Crystal record: Pt5Zn (Cmmm)

This crystal was derived from Pt5Cu (Cmmm) by replacing Cu by Zn.

r2SCAN: meta-GGA DFT (our DFT code), gave the structure
HSE06: hybrid DFT (our DFT code), relaxed for itself
PBEsol: plane-wave DFT (our DFT code), relaxed for itself
HISS+SOC: hybrid DFT (our DFT code), relaxed for itself

Computing times, on virtual CPUs of a shared AMD EPYC server
Method | k-points | One run
r2SCAN (our DFT code) | 11×11×10 | 79 s on 1 CPU
PBEsol (our DFT code) | 11×11×10 | 59 s on 1 CPU
r2SCAN+SOC (our DFT code) | 11×11×10 | 2 min on 4 CPUs
SCAN+rVV10 (VASP) | 11×11×10 | not given
HSE06 (our DFT code) | 9×9×8 | 64 s on 8 CPUs
HISS+SOC (our DFT code) | 9×9×8 | 3.4 min on 16 CPUs
One run is the wall time to compute the 6-atom cell from scratch, at fixed geometry with those k-points, plus any analysis of its bands, orbitals and charges, which differs between methods.

HSE06 tends to make a metal's bands too wide and its moments too large, so a GGA is often nearer to measurement. HISS+SOC tends to make a metal's bands too wide and its moments too large, so a GGA is often nearer to measurement. HISS is a doubly range-separated hybrid on PBE, with exact exchange only at middle range. The density of states is a broadened average over interpolated bands, and can be 20% or more from the value at the Fermi level itself.

Formation energy (eV/atom): r2SCAN gives −0.266, HSE06 gives −0.326, PBEsol gives −0.233
Volume per atom (Å³): r2SCAN gives 14.94, HSE06 gives 14.85, PBEsol gives 14.70, HISS+SOC gives 14.69
Bulk modulus (GPa): PBEsol gives 260
Density of states at E_F (states/eV per atom): r2SCAN gives 0.78, HSE06 gives 0.62, PBEsol gives 0.83, HISS+SOC gives 0.55
Shear modulus (GPa): PBEsol gives 82
Debye temperature from elasticity (K): PBEsol gives 281
Highest phonon at Γ (cm⁻¹): r2SCAN gives 191, HSE06 gives 196, PBEsol gives 196

It has no band gap in r2SCAN, and the states at the Fermi level are mainly Pt d. It has none in HSE06 or HISS+SOC either. Local-orbital BLYP in the program SIESTA disagrees on the volume per atom, giving 16.26 Å³.

At 0 K, r2SCAN finds no imaginary vibration at the zone centre.

The crystal is orthorhombic (Cmmm). Its primitive cell in extended XYZ format, in Å:
6
Lattice="1.9579 -5.8778 0 1.9579 5.8778 0 0 0 3.8951" pbc="T T T"
Zn 1.958 0 1.948
Pt 0 0 0
Pt 1.958 -1.96 0
Pt 1.958 1.96 0
Pt 1.958 -3.986 1.948
Pt 1.958 3.986 1.948